Trigonal Tc3Si2Te6 from first principles

Tc3Si2Te6 was derived from Mn3Si2Te6 (P-31c) by replacing Mn by Tc.

How was it computed?
VASP relaxed the cell in r2SCAN, with PBE PAW potentials (Si, Tc_pv, Te), a 500 eV cutoff, Gaussian smearing of 0.1 eV. A copy was also relaxed with PBEsol (VASP) and the machine-learned potential PET-OMat-S.

Computing times, on virtual CPUs of a shared Intel Xeon server
Method | k-points | One run
r2SCAN (VASP) | 5×5×3 | 2 min on 12 CPUs
PBEsol (VASP) | 5×5×3 | 2.1 min on 6 CPUs
MS0 (VASP) | 5×5×3 | 5.7 min on 4 CPUs
HSE06 (VASP) | 3×3×1 | 8.5 min on 16 CPUs
HSEsol (VASP) | 3×3×1 | 11 min on 16 CPUs
PET-OMat-S | n/a | under 1 s on 1 CPU
One run is the wall time to compute the 22-atom cell from scratch, at fixed geometry with those k-points, plus any analysis of its bands, orbitals and charges, which differs between methods.

A machine-learned potential finds that this structure, once disturbed, distorts and gains at least 6 meV per atom. The density of states is a broadened average over interpolated bands, and can be 20% or more from the value at the Fermi level itself. A review of the runs doubts the band gap, density of states and formation energy from r2SCAN (VASP), PBEsol (VASP), MS0 (VASP), HSE06 (VASP) and HSEsol (VASP), as a missing or small moment may come from starting with too little spin, or none.

What does the calculation predict?
Property | Method and value
Formation energy (eV/atom) | r2SCAN gives 0.048, PBEsol gives 0.071, PET-OMat-S gives 0.072
Volume per atom (Å³) | r2SCAN gives 23.78, PBEsol gives 22.78, PET-OMat-S gives 23.94
Bulk modulus (GPa) | PET-OMat-S gives 63
Density of states within 0.4 eV of E_F (states/eV per atom) | r2SCAN gives 0.57, PBEsol gives 0.69

It has no band gap in r2SCAN, and the states at the Fermi level are mainly Tc d.

What is known of its stability?
At 0 K, PET-OMat-S finds it unstable, with imaginary vibration at the zone centre (down to 83i cm⁻¹). In r2SCAN it is unstable against its elements.

Where are the atoms?
data_Tc3Si2Te6
_symmetry_space_group_name_H-M 'P-31c'
_symmetry_Int_Tables_number 163
_cell_length_a 7.054
_cell_length_b 7.054
_cell_length_c 12.14
_cell_angle_alpha 90
_cell_angle_beta 90
_cell_angle_gamma 120
loop_
_atom_site_label
_atom_site_fract_x
_atom_site_fract_y
_atom_site_fract_z
Si1 0 0 0.0953
Tc1 0.3333 0.6667 0.25
Tc2 0.6667 0.3333 0.0028
Te1 0.0103 0.3657 0.1222